Relaxed structures: VNiGa

Films of VNiGa were cut with (10-10) or (11-20) faces. Each has the bulk's composition, and bare surfaces. The in-plane lattice was held at the bulk's, and all atoms relaxed.

The (10-10) surface of VNiGa (P63/mmc), 10.7 Å film, relaxed in r2SCAN:
18
Lattice="4.12 0 0 0 5.1016 0 0 0 22.4906" pbc="T T F"
Ga 0 3.826 6.382
Ni 0 1.275 6.575
V 2.06 2.598 7.565
V 2.06 5.055 7.565
Ga 0 1.275 8.884
Ni 0 3.826 8.879
Ga 2.06 3.826 10.033
Ni 2.06 1.275 10.065
V 0 0 11.245
V 0 2.551 11.245
Ni 2.06 3.826 12.425
Ga 2.06 1.275 12.458
Ni 0 1.275 13.612
Ga 0 3.826 13.606
V 2.06 0.047 14.925
V 2.06 2.504 14.925
Ni 0 3.826 15.916
Ga 0 1.275 16.109

The (10-10) surface of VNiGa (P63/mmc), 10.7 Å film, relaxed in PBEsol:
18
Lattice="4.1095 0 0 0 5.0627 0 0 0 22.4906" pbc="T T F"
Ga 0 3.797 6.389
Ni 0 1.266 6.596
V 2.055 2.557 7.587
V 2.055 5.037 7.587
Ga 0 1.266 8.898
Ni 0 3.797 8.875
Ga 2.055 3.797 10.035
Ni 2.055 1.266 10.065
V 0 0 11.245
V 0 2.531 11.245
Ni 2.055 3.797 12.426
Ga 2.055 1.266 12.455
Ni 0 1.266 13.615
Ga 0 3.797 13.593
V 2.055 0.025 14.904
V 2.055 2.506 14.904
Ni 0 3.797 15.894
Ga 0 1.266 16.102
